Computed properties of LaSc2Mg3 (P4/mmm)

LaSc2Mg3 was modelled from LaSc2Al3 (P4/mmm) by replacing Al by Mg.

Method
r2SCAN: meta-GGA DFT (our DFT code), gave the structure
HSE06: hybrid DFT (our DFT code), relaxed for itself

Computing times, on virtual CPUs of a shared AMD EPYC server
Method | k-points | One run
r2SCAN (our DFT code) | 11×11×4 | 44 s on 1 CPU
r2SCAN+SOC (our DFT code) | 11×11×4 | 5.3 min on 2 CPUs
rMS-RPBEl (VASP) | 11×11×4 | not given
HSE06 (our DFT code) | 9×9×3 | 51 s on 4 CPUs
One run is the wall time to compute the 6-atom cell from scratch, at fixed geometry with those k-points, plus any analysis of its bands, orbitals and charges, which differs between methods.

The plasma energy is the unscreened one, from the bands' slopes on the Fermi surface, which was sampled on a fine grid of its own, and not on the k-mesh. It is not the plasmon's energy, which is shifted by transitions between bands. Among metals that have been measured, Drude fits to optical data mostly come within 10% of such values for simple and noble metals. They are up to about 40% lower for transition metals and their compounds, and lower still for strongly correlated ones. The mean over directions is a root mean square. The product ρλ of resistivity and mean free path follows from the Fermi surface alone, which was sampled on a fine grid of its own, and not on the k-mesh. It assumes one mean free path λ for all electrons, and gives neither ρ nor λ by itself. The smaller it is, the less resistivity a thin film's or wire's surfaces add. As a guide to real films it is rough: among metals that have been measured, fits to resistivity against thickness match it for some, and are larger for most, at times tenfold. The mean over directions is a harmonic one. HSE06 tends to make a metal's bands too wide and its moments too large, so a GGA is often nearer to measurement.

Properties
Property | Method and value
Formation energy (eV/atom) | r2SCAN gives −0.062, HSE06 gives −0.067
Volume per atom (Å³) | r2SCAN gives 25.82, HSE06 gives 25.91
Drude plasma energy (mean over directions), in eV | r2SCAN gives 2.62
Resistivity times mean free path, ρλ (mean over directions), in 10⁻¹⁶ Ω m² | r2SCAN gives 22.0

It has no band gap in r2SCAN, and the states at the Fermi level are mainly Sc d and La d. It has none in HSE06 either.

Stability
At 0 K, PBEsol in our DFT code finds an imaginary vibration in a supercell of 192 atoms, which may only come from too few k-points, though HSE06 finds no imaginary vibration at the zone centre.

Structure
The crystal is tetragonal (P4/mmm). Its primitive cell in POSCAR format:
LaSc2Mg3
1.0
3.5637 0 0
0 3.5637 0
0 0 12.2002
Mg Sc La
3 2 1
Direct
0.5 0.5 0.5
0.5 0.5 0.1984
0.5 0.5 0.8016
0 0 0.3544
0 0 0.6456
0 0 0